Relaxed structures: TiCuAl

One point defect at a time was put into TiCuAl: Ti vacancy; Cu vacancy. The perfect cell has 27 atoms. Its lattice was held, and the atoms relaxed.

TiCuAl (I4mm), relaxed in r2SCAN (our DFT code):
{"group": "I4mm", "cell": {"a": 2.848, "c": 10.56}, "sites": [["Al", "2a", 0, 0, 0.3212], ["Cu", "2a", 0, 0, 0.6749], ["Ti", "2a", 0, 0, 0.0039]]}

TiCuAl (I4mm), relaxed in SG4 (VASP):
{"group": "I4mm", "cell": {"a": 2.836, "c": 10.555}, "sites": [["Al", "2a", 0, 0, 0.3219], ["Cu", "2a", 0, 0, 0.674], ["Ti", "2a", 0, 0, 0.004]]}

A neutral Ti vacancy in TiCuAl (I4mm), 27-atom cell, relaxed in r2SCAN (our DFT code):
{"group": "I4mm", "cell": {"a": 8.543, "c": 10.56}, "sites": [["Al", "2a", 0, 0, 0.6719], ["Al", "8c", 0.1695, 0.1695, 0.1818], ["Al", "8d", 0, 0.3308, 0.6784], ["Cu", "2a", 0, 0, 0.3244], ["Cu", "8c", 0.1592, 0.1592, 0.8289], ["Cu", "8d", 0, 0.337, 0.324], ["Ti", "8c", 0.168, 0.168, 0.4933], ["Ti", "8d", 0, 0.3296, 0.9955]]}

A neutral Ti vacancy in TiCuAl (I4mm), 27-atom cell, relaxed in PBEsol (our DFT code):
{"group": "I4mm", "cell": {"a": 8.493, "c": 10.54}, "sites": [["Al", "2a", 0, 0, 0.6719], ["Al", "8c", 0.1691, 0.1691, 0.1803], ["Al", "8d", 0, 0.3308, 0.6783], ["Cu", "2a", 0, 0, 0.3253], ["Cu", "8c", 0.1592, 0.1592, 0.8306], ["Cu", "8d", 0, 0.3363, 0.3246], ["Ti", "8c", 0.1676, 0.1676, 0.4929], ["Ti", "8d", 0, 0.3307, 0.9951]]}

A neutral Ti vacancy in TiCuAl (I4mm), 27-atom cell, relaxed in SG4 (VASP):
{"group": "I4mm", "cell": {"a": 8.507, "c": 10.555}, "sites": [["Al", "2a", 0, 0, 0.6715], ["Al", "8c", 0.1689, 0.1689, 0.18], ["Al", "8d", 0, 0.3308, 0.6781], ["Cu", "2a", 0, 0, 0.3255], ["Cu", "8c", 0.1592, 0.1592, 0.8306], ["Cu", "8d", 0, 0.3362, 0.3246], ["Ti", "8c", 0.1676, 0.1676, 0.4931], ["Ti", "8d", 0, 0.3307, 0.9954]]}

A neutral Cu vacancy in TiCuAl (I4mm), 27-atom cell, relaxed in r2SCAN (our DFT code):
{"group": "I4mm", "cell": {"a": 8.543, "c": 10.56}, "sites": [["Al", "2a", 0, 0, 0.6706], ["Al", "8c", 0.1636, 0.1636, 0.1862], ["Al", "8d", 0, 0.3302, 0.676], ["Cu", "8c", 0.1643, 0.1643, 0.8234], ["Cu", "8d", 0, 0.3427, 0.3246], ["Ti", "2a", 0, 0, 0.994], ["Ti", "8c", 0.1686, 0.1686, 0.4922], ["Ti", "8d", 0, 0.3302, 0.9999]]}

A neutral Cu vacancy in TiCuAl (I4mm), 27-atom cell, relaxed in PBEsol (our DFT code):
{"group": "I4mm", "cell": {"a": 8.493, "c": 10.54}, "sites": [["Al", "2a", 0, 0, 0.6713], ["Al", "8c", 0.1632, 0.1632, 0.186], ["Al", "8d", 0, 0.3298, 0.6754], ["Cu", "8c", 0.1647, 0.1647, 0.8248], ["Cu", "8d", 0, 0.3433, 0.3253], ["Ti", "2a", 0, 0, 0.9938], ["Ti", "8c", 0.1678, 0.1678, 0.4913], ["Ti", "8d", 0, 0.3303, 0.9995]]}

A neutral Cu vacancy in TiCuAl (I4mm), 27-atom cell, relaxed in SG4 (VASP):
{"group": "I4mm", "cell": {"a": 8.507, "c": 10.555}, "sites": [["Al", "2a", 0, 0, 0.6713], ["Al", "8c", 0.163, 0.163, 0.186], ["Al", "8d", 0, 0.3297, 0.6751], ["Cu", "8c", 0.1648, 0.1648, 0.8249], ["Cu", "8d", 0, 0.3437, 0.3253], ["Ti", "2a", 0, 0, 0.9939], ["Ti", "8c", 0.1677, 0.1677, 0.4913], ["Ti", "8d", 0, 0.3303, 0.9997]]}
